Crystal record: W3SnS6Se2 (P3m1)

W3SnS6Se2 was built from Mo3SnS6Se2 (P3m1; itself made from MoS2 by substitution) by replacing Mo by W.

The geometry is from r2SCAN+D3(BJ) (500 eV cutoff) under symmetry constraints. Values from rVV10 and the hybrid HSE06+D3(BJ) follow a separate relaxation.

Computing times, on virtual CPUs of a shared AMD EPYC server
Method | k-points | One run
r2SCAN+D3(BJ) | 11×11×2 | 93 s on 1 CPU
rVV10 | 11×11×2 | 69 s on 1 CPU
r2SCAN+D3(BJ)-ATM+SOC | 11×11×2 | 1.7 min on 8 CPUs
HSE06+D3(BJ) | 10×10×2 | 96 s on 8 CPUs
One run is the wall time to compute the 12-atom cell from scratch, at fixed geometry with those k-points, plus any analysis of its bands, orbitals and charges, which differs between methods.

The formation energy's elemental references include the S8 molecule. HSE06+D3(BJ): In tests on layered crystals, this functional made a layer's own lattice about 1% too small, and put the layers about 3% too close. HSE06+D3(BJ) tends to make a metal's bands too wide and its moments too large, so a GGA is often nearer to measurement. The density of states is a broadened average over interpolated bands, and can be 20% or more from the value at the Fermi level itself.

Property | Method and value
Formation energy (eV/atom) | r2SCAN+D3(BJ) gives −0.651, rVV10 gives −0.548, HSE06+D3(BJ) gives −0.663
Volume per atom (Å³) | r2SCAN+D3(BJ) gives 19.63, rVV10 gives 20.34, HSE06+D3(BJ) gives 18.32
Bulk modulus (GPa) | rVV10 gives 54
Density of states within 0.4 eV of E_F (states/eV per atom) | r2SCAN+D3(BJ) gives 0.06, rVV10 gives 0.09

It has no band gap in r2SCAN+D3(BJ), and the states at the Fermi level are mainly S p and W d.

At 0 K, r2SCAN+D3(BJ) finds no imaginary vibration at the zone centre.

data_W3SnS6Se2
_symmetry_space_group_name_H-M 'P3m1'
_symmetry_Int_Tables_number 156
_cell_length_a 3.3
_cell_length_b 3.3
_cell_length_c 24.972
_cell_angle_alpha 90
_cell_angle_beta 90
_cell_angle_gamma 120
loop_
_atom_site_label
_atom_site_fract_x
_atom_site_fract_y
_atom_site_fract_z
S1 0.6667 0.3333 0.3058
S2 0.3333 0.6667 0.1849
S3 0.6667 0.3333 0.4372
S4 0.3333 0.6667 0.0634
S5 0.3333 0.6667 0.6883
S6 0.6667 0.3333 0.941
Se1 0.6667 0.3333 0.8138
Se2 0.3333 0.6667 0.5611
W1 0.6667 0.3333 0.1241
W2 0.6667 0.3333 0.6281
W3 0.3333 0.6667 0.8808
Sn1 0.3333 0.6667 0.3714